Relaxed structures: Ta2MoPd

In Ta2MoPd, every Ta atom was replaced by V, Zr or W. Each began in the structure of Ta2MoPd, and the atoms and the lattice relaxed within its symmetry.

Ta2MoPd (P4/mmm), relaxed in BEEF-vdW (VASP):
{"group": "P4/mmm", "cell": {"a": 3.271, "c": 6.352}, "sites": [["Mo", "1c", 0.5, 0.5, 0], ["Pd", "1d", 0.5, 0.5, 0.5], ["Ta", "2g", 0, 0, 0.2374]]}

Ta2MoPd (P4/mmm), relaxed in vdW-DF2 (SIESTA):
{"group": "P4/mmm", "cell": {"a": 3.322, "c": 6.482}, "sites": [["Mo", "1c", 0.5, 0.5, 0], ["Pd", "1d", 0.5, 0.5, 0.5], ["Ta", "2g", 0, 0, 0.2357]]}

V2MoPd (P4/mmm), relaxed in HSE06 (our DFT code):
{"group": "P4/mmm", "cell": {"a": 3.069, "c": 5.989}, "sites": [["Mo", "1c", 0.5, 0.5, 0], ["Pd", "1d", 0.5, 0.5, 0.5], ["V", "2g", 0, 0, 0.2319]]}

V2MoPd (P4/mmm), relaxed in vdW-DF2 (SIESTA):
{"group": "P4/mmm", "cell": {"a": 3.17, "c": 6.204}, "sites": [["Mo", "1c", 0.5, 0.5, 0], ["Pd", "1d", 0.5, 0.5, 0.5], ["V", "2g", 0, 0, 0.2307]]}

Zr2MoPd (P4/mmm), relaxed in PBEsol (our DFT code):
{"group": "P4/mmm", "cell": {"a": 3.323, "c": 6.519}, "sites": [["Mo", "1c", 0.5, 0.5, 0], ["Pd", "1d", 0.5, 0.5, 0.5], ["Zr", "2g", 0, 0, 0.2413]]}

Zr2MoPd (P4/mmm), relaxed in BEEF-vdW (VASP):
{"group": "P4/mmm", "cell": {"a": 3.37, "c": 6.66}, "sites": [["Mo", "1c", 0.5, 0.5, 0], ["Pd", "1d", 0.5, 0.5, 0.5], ["Zr", "2g", 0, 0, 0.239]]}

Zr2MoPd (P4/mmm), relaxed in HSE06 (our DFT code):
{"group": "P4/mmm", "cell": {"a": 3.346, "c": 6.593}, "sites": [["Mo", "1c", 0.5, 0.5, 0], ["Pd", "1d", 0.5, 0.5, 0.5], ["Zr", "2g", 0, 0, 0.2377]]}

Zr2MoPd (P4/mmm), relaxed in vdW-DF2 (SIESTA):
{"group": "P4/mmm", "cell": {"a": 3.432, "c": 6.804}, "sites": [["Mo", "1c", 0.5, 0.5, 0], ["Pd", "1d", 0.5, 0.5, 0.5], ["Zr", "2g", 0, 0, 0.2376]]}

W2MoPd (P4/mmm), unstable to distortion according to a learned potential, relaxed in PBEsol (our DFT code):
{"group": "P4/mmm", "cell": {"a": 3.258, "c": 5.783}, "sites": [["Mo", "1c", 0.5, 0.5, 0], ["Pd", "1d", 0.5, 0.5, 0.5], ["W", "2g", 0, 0, 0.2453]]}

W2MoPd (P4/mmm), unstable to distortion according to a learned potential, relaxed in HSE06 (our DFT code):
{"group": "P4/mmm", "cell": {"a": 3.244, "c": 5.869}, "sites": [["Mo", "1c", 0.5, 0.5, 0], ["Pd", "1d", 0.5, 0.5, 0.5], ["W", "2g", 0, 0, 0.2443]]}

W2MoPd (P4/mmm), unstable to distortion according to a learned potential, relaxed in vdW-DF2 (SIESTA):
{"group": "P4/mmm", "cell": {"a": 3.355, "c": 6.005}, "sites": [["Mo", "1c", 0.5, 0.5, 0], ["Pd", "1d", 0.5, 0.5, 0.5], ["W", "2g", 0, 0, 0.2412]]}

Zr2MoPd (P4/mmm), held on the lattice of Ta2MoPd, relaxed in r2SCAN (our DFT code):
{"group": "P4/mmm", "cell": {"a": 3.251, "c": 6.276}, "sites": [["Mo", "1c", 0.5, 0.5, 0], ["Pd", "1d", 0.5, 0.5, 0.5], ["Zr", "2g", 0, 0, 0.2434]]}

Zr2MoPd (P4/mmm), held on the lattice of Ta2MoPd, relaxed in PBEsol (our DFT code):
{"group": "P4/mmm", "cell": {"a": 3.234, "c": 6.231}, "sites": [["Mo", "1c", 0.5, 0.5, 0], ["Pd", "1d", 0.5, 0.5, 0.5], ["Zr", "2g", 0, 0, 0.2438]]}

Zr2MoPd (P4/mmm), held on the lattice of Ta2MoPd, relaxed in HSE06 (our DFT code):
{"group": "P4/mmm", "cell": {"a": 3.247, "c": 6.277}, "sites": [["Mo", "1c", 0.5, 0.5, 0], ["Pd", "1d", 0.5, 0.5, 0.5], ["Zr", "2g", 0, 0, 0.2412]]}

Zr2MoPd (P4/mmm), held on the lattice of Ta2MoPd, relaxed in vdW-DF2 (SIESTA):
{"group": "P4/mmm", "cell": {"a": 3.322, "c": 6.482}, "sites": [["Mo", "1c", 0.5, 0.5, 0], ["Pd", "1d", 0.5, 0.5, 0.5], ["Zr", "2g", 0, 0, 0.2417]]}
